Relaxed structures: TiNBr

A uniaxial stress strained TiNBr along [001]. Positive strain is tensile. The atoms and the rest of the lattice relaxed, so that the only stress is the imposed one.

TiNBr (Pmmn), -1.5% uniaxial strain along [001], relaxed in PBE+D3(BJ) (VASP):
{"group": "Pmmn", "origin": 2, "cell": {"a": 3.35, "b": 3.929, "c": 8.141}, "sites": [["Br", "2a", 0.25, 0.25, 0.6657], ["N", "2a", 0.25, 0.25, 0.0444], ["Ti", "2b", 0.25, 0.75, 0.0912]]}

TiNBr (Pmmn), -3% uniaxial strain along [001], relaxed in PBE+D3(BJ) (VASP):
{"group": "Pmmn", "origin": 2, "cell": {"a": 3.352, "b": 3.935, "c": 8.017}, "sites": [["Br", "2a", 0.25, 0.25, 0.6619], ["N", "2a", 0.25, 0.25, 0.0455], ["Ti", "2b", 0.25, 0.75, 0.0919]]}

TiNBr (Pmmn), -4.5% uniaxial strain along [001], relaxed in PBE+D3(BJ) (VASP):
{"group": "Pmmn", "origin": 2, "cell": {"a": 3.356, "b": 3.942, "c": 7.893}, "sites": [["Br", "2a", 0.25, 0.25, 0.6582], ["N", "2a", 0.25, 0.25, 0.0467], ["Ti", "2b", 0.25, 0.75, 0.0926]]}

TiNBr (Pmmn), -4.5% uniaxial strain along [001], other dimensions held, relaxed in PBE+D3(BJ) (VASP):
{"group": "Pmmn", "origin": 2, "cell": {"a": 3.347, "b": 3.925, "c": 7.893}, "sites": [["Br", "2a", 0.25, 0.25, 0.6576], ["N", "2a", 0.25, 0.25, 0.0466], ["Ti", "2b", 0.25, 0.75, 0.0933]]}
